Relaxed structures: Rb3NiO2

A uniaxial stress strained Rb3NiO2 along [110]. Positive strain is tensile. The atoms and the rest of the lattice relaxed, so that the only stress is the imposed one.

Rb3NiO2 (P42/mnm), spin-polarized, relaxed in r2SCAN (VASP):
{"group": "P4_2/mnm", "cell": {"a": 6.305, "c": 7.26}, "sites": [["Ni", "2b", 0, 0, 0.5], ["O", "4f", 0.1975, 0.8025, 0.5], ["Rb", "2a", 0, 0, 0], ["Rb", "4d", 0, 0.5, 0.25]]}

Rb3NiO2 (P42/mnm), spin-polarized, relaxed in PBEsol (VASP):
{"group": "P4_2/mnm", "cell": {"a": 6.24, "c": 7.245}, "sites": [["Ni", "2b", 0, 0, 0.5], ["O", "4f", 0.198, 0.802, 0.5], ["Rb", "2a", 0, 0, 0], ["Rb", "4d", 0, 0.5, 0.25]]}

Rb3NiO2 (P42/mnm), +0.75% uniaxial strain along [110], spin-polarized, relaxed in r2SCAN (VASP):
{"group": "Cmmm", "cell": {"a": 8.897, "b": 8.984, "c": 7.242}, "sites": [["Ni", "2b", 0, 0.5, 0], ["Ni", "2d", 0, 0, 0.5], ["O", "4h", 0.1978, 0, 0.5], ["O", "4i", 0, 0.3041, 0], ["Rb", "2a", 0, 0, 0], ["Rb", "2c", 0, 0.5, 0.5], ["Rb", "8m", 0.25, 0.25, 0.2511]]}

Rb3NiO2 (P42/mnm), +0.75% uniaxial strain along [110], spin-polarized, relaxed in PBEsol (VASP):
{"group": "Cmmm", "cell": {"a": 8.814, "b": 8.891, "c": 7.218}, "sites": [["Ni", "2b", 0, 0.5, 0], ["Ni", "2d", 0, 0, 0.5], ["O", "4h", 0.1981, 0, 0.5], ["O", "4i", 0, 0.3031, 0], ["Rb", "2a", 0, 0, 0], ["Rb", "2c", 0, 0.5, 0.5], ["Rb", "8m", 0.25, 0.25, 0.2502]]}

Rb3NiO2 (P42/mnm), +1.5% uniaxial strain along [110], spin-polarized, relaxed in r2SCAN (VASP):
{"group": "Cmmm", "cell": {"a": 8.871, "b": 9.051, "c": 7.227}, "sites": [["Ni", "2b", 0, 0.5, 0], ["Ni", "2d", 0, 0, 0.5], ["O", "4h", 0.1976, 0, 0.5], ["O", "4i", 0, 0.3053, 0], ["Rb", "2a", 0, 0, 0], ["Rb", "2c", 0, 0.5, 0.5], ["Rb", "8m", 0.25, 0.25, 0.2506]]}

Rb3NiO2 (P42/mnm), +1.5% uniaxial strain along [110], spin-polarized, relaxed in PBEsol (VASP):
{"group": "Cmmm", "cell": {"a": 8.803, "b": 8.957, "c": 7.192}, "sites": [["Ni", "2b", 0, 0.5, 0], ["Ni", "2d", 0, 0, 0.5], ["O", "4h", 0.1983, 0, 0.5], ["O", "4i", 0, 0.3042, 0], ["Rb", "2a", 0, 0, 0], ["Rb", "2c", 0, 0.5, 0.5], ["Rb", "8m", 0.25, 0.25, 0.2505]]}

Rb3NiO2 (P42/mnm), +2.25% uniaxial strain along [110], spin-polarized, relaxed in r2SCAN (VASP):
{"group": "Cmmm", "cell": {"a": 8.86, "b": 9.118, "c": 7.201}, "sites": [["Ni", "2b", 0, 0.5, 0], ["Ni", "2d", 0, 0, 0.5], ["O", "4h", 0.1978, 0, 0.5], ["O", "4i", 0, 0.3064, 0], ["Rb", "2a", 0, 0, 0], ["Rb", "2c", 0, 0.5, 0.5], ["Rb", "8m", 0.25, 0.25, 0.2508]]}

Rb3NiO2 (P42/mnm), +2.25% uniaxial strain along [110], spin-polarized, relaxed in PBEsol (VASP):
{"group": "Cmmm", "cell": {"a": 8.793, "b": 9.023, "c": 7.167}, "sites": [["Ni", "2b", 0, 0.5, 0], ["Ni", "2d", 0, 0, 0.5], ["O", "4h", 0.1984, 0, 0.5], ["O", "4i", 0, 0.3053, 0], ["Rb", "2a", 0, 0, 0], ["Rb", "2c", 0, 0.5, 0.5], ["Rb", "8m", 0.25, 0.25, 0.2507]]}

Rb3NiO2 (P42/mnm), +2.25% uniaxial strain along [110], other dimensions held, spin-polarized, relaxed in r2SCAN (VASP):
{"group": "Cmmm", "cell": {"a": 8.917, "b": 9.118, "c": 7.26}, "sites": [["Ni", "2b", 0, 0.5, 0], ["Ni", "2d", 0, 0, 0.5], ["O", "4h", 0.1969, 0, 0.5], ["O", "4i", 0, 0.3063, 0], ["Rb", "2a", 0, 0, 0], ["Rb", "2c", 0, 0.5, 0.5], ["Rb", "8m", 0.25, 0.25, 0.2506]]}

Rb3NiO2 (P42/mnm), +2.25% uniaxial strain along [110], other dimensions held, spin-polarized, relaxed in PBEsol (VASP):
{"group": "Cmmm", "cell": {"a": 8.825, "b": 9.023, "c": 7.245}, "sites": [["Ni", "2b", 0, 0.5, 0], ["Ni", "2d", 0, 0, 0.5], ["O", "4h", 0.198, 0, 0.5], ["O", "4i", 0, 0.3053, 0], ["Rb", "2a", 0, 0, 0], ["Rb", "2c", 0, 0.5, 0.5], ["Rb", "8m", 0.25, 0.25, 0.2505]]}
